Crystal record: Ba2CaH6 (Fm-3m)

Ba2CaH6 was derived from Ba2MgH6 (Fm-3m) by replacing Mg by Ca.

How was it computed?
Structure relaxed by r2SCAN in our DFT code. Relaxed separately: the hybrid HSE06 (VASP) and PBEsol (our DFT code).

Computing times, on virtual CPUs of a shared AMD EPYC server
Method | k-points | One run
r2SCAN (our DFT code) | 5×5×5 | 15 s on 1 CPU
PBEsol (our DFT code) | 5×5×5 | 11 s on 1 CPU
r2SCAN+D3(BJ) (our DFT code) | 5×5×5 | 8.6 s on 1 CPU
DD-RSH-CAM (our DFT code) | 3×3×3 | 26 s on 1 CPU
HSE06 (VASP) | 3×3×3 | not given
One run is the wall time to compute the 9-atom cell from scratch, at fixed geometry with those k-points, plus any analysis of its bands, orbitals and charges, which differs between methods. One run of DD-RSH-CAM (our DFT code) leaves out the run for its permittivity. Semilocal runs correct the energies, forces and stresses of HSE06 (VASP) for a coarse k-mesh, and a single run's time leaves them out.

A machine-learned potential finds that this structure, once disturbed, distorts and gains at least 107 meV per atom. A static permittivity above about 25 can be sensitive to the pseudopotential for Ba. Programs then differ by 10 to 40%, and two that agree can share an error. The HSE06 k-mesh is coarse, which can put its gap about 0.05 eV off.

What does the calculation predict?
Band gap (eV): r2SCAN gives 2.68, HSE06 gives 3.22, PBEsol gives 1.94
Formation energy (eV/atom): r2SCAN gives −0.457, HSE06 gives −0.399, PBEsol gives −0.391
Volume per atom (Å³): r2SCAN gives 17.08, HSE06 gives 17.04, PBEsol gives 16.07
Mean static permittivity: r2SCAN gives 62.1, PBEsol gives 51.4

In r2SCAN the gap is indirect; the valence edge is mainly H s. Local-orbital optB88-vdW in the program SIESTA disagrees on the formation energy, giving −0.587 eV/atom.

What is known of its stability?
At 0 K, r2SCAN finds it unstable, with imaginary vibration at the zone centre (down to 312i cm⁻¹).

Where are the atoms?
The crystal is cubic (Fm-3m). Its primitive cell in extended XYZ format, in Å:
9
Lattice="0 4.2513 4.2513 4.2513 0 4.2513 4.2513 4.2513 0" pbc="T T T"
H 2.157 4.251 4.251
H 6.346 4.251 4.251
H 4.251 2.157 4.251
H 4.251 6.346 4.251
H 4.251 4.251 2.157
H 4.251 4.251 6.346
Ca 0 0 0
Ba 2.126 2.126 2.126
Ba 6.377 6.377 6.377